Relaxed structures: Ni2InSn2

The outermost plane of Sn on both faces of a (100) film of Ni2InSn2 was replaced by Si, Sb or Bi. The film has 20 atoms in its cell. They relaxed, at the in-plane lattice that an earlier step gave it.

A (100) film of Ni2InSn2, about 9 Å thick ({100} on the underlying tetragonal axes), relaxed in PBEsol:
20
Lattice="4.4363 0 0 0 9.1563 0 0 0 19.575" pbc="T T F"
In 0 1.58 6.304
Sn 0 7.703 6.341
Sn 0 4.596 6.46
Ni 2.218 0.188 6.674
Ni 2.218 2.991 6.687
In 2.218 7.563 8.557
Sn 2.218 4.616 8.663
Ni 0 6.091 8.719
Ni 0 9.079 8.729
Sn 2.218 1.537 8.759
Ni 2.218 0.077 10.847
Sn 0 7.62 10.816
Ni 2.218 3.065 10.856
Sn 0 4.541 10.912
In 0 1.594 11.018
Ni 0 6.165 12.888
Ni 0 8.968 12.901
Sn 2.218 4.56 13.115
Sn 2.218 1.453 13.234
In 2.218 7.576 13.271

A (100) film of Ni2InSn2, about 9 Å thick ({100} on the underlying tetragonal axes), with Si for the outermost Sn, relaxed in PBEsol:
20
Lattice="4.4363 0 0 0 9.1563 0 0 0 19.9661" pbc="T T F"
In 0 1.508 6.438
Ni 2.218 0.067 6.888
Si 0 7.899 6.911
Ni 2.218 3.036 6.968
Si 0 4.224 7.059
Ni 0 6.041 8.47
In 2.218 7.525 8.779
Sn 2.218 4.61 8.902
Ni 0 9.078 8.917
Sn 2.218 1.52 8.962
Ni 2.218 0.078 11.049
Sn 0 7.636 11.004
Sn 0 4.547 11.064
In 0 1.631 11.187
Ni 2.218 3.116 11.496
Si 2.218 4.932 12.907
Ni 0 6.121 12.998
Si 2.218 1.257 13.055
Ni 0 9.089 13.078
In 2.218 7.648 13.528

A (100) film of Ni2InSn2, about 9 Å thick ({100} on the underlying tetragonal axes), with Sb for the outermost Sn, relaxed in PBEsol:
20
Lattice="4.4363 0 0 0 9.1563 0 0 0 19.9661" pbc="T T F"
In 0 1.592 6.476
Sb 0 4.522 6.639
Sb 0 7.799 6.592
Ni 2.218 0.157 6.91
Ni 2.218 3.009 6.913
Ni 0 6.082 8.845
Sn 2.218 4.616 8.877
In 2.218 7.567 8.855
Ni 0 9.067 8.858
Sn 2.218 1.538 8.975
Sn 0 7.619 10.991
Ni 2.218 0.089 11.109
In 0 1.589 11.111
Ni 2.218 3.074 11.121
Sn 0 4.54 11.089
Ni 0 6.147 13.053
Ni 0 8.999 13.056
Sb 2.218 4.634 13.327
Sb 2.218 1.357 13.374
In 2.218 7.564 13.49

A (100) film of Ni2InSn2, about 9 Å thick ({100} on the underlying tetragonal axes), with Bi for the outermost Sn, relaxed in PBEsol:
20
Lattice="4.4363 0 0 0 9.1563 0 0 0 19.9661" pbc="T T F"
Bi 0 7.804 6.393
In 0 1.604 6.496
Bi 0 4.56 6.516
Ni 2.218 0.233 6.906
Ni 2.218 2.941 6.935
In 2.218 7.57 8.799
Ni 0 9.069 8.787
Sn 2.218 4.609 8.864
Ni 0 6.068 8.877
Sn 2.218 1.512 9.03
Sn 0 7.644 10.936
Ni 2.218 3.088 11.089
Sn 0 4.548 11.102
Ni 2.218 0.087 11.179
In 0 1.587 11.167
Ni 0 6.215 13.031
Ni 0 8.924 13.06
Bi 2.218 4.596 13.45
In 2.218 7.552 13.471
Bi 2.218 1.352 13.573
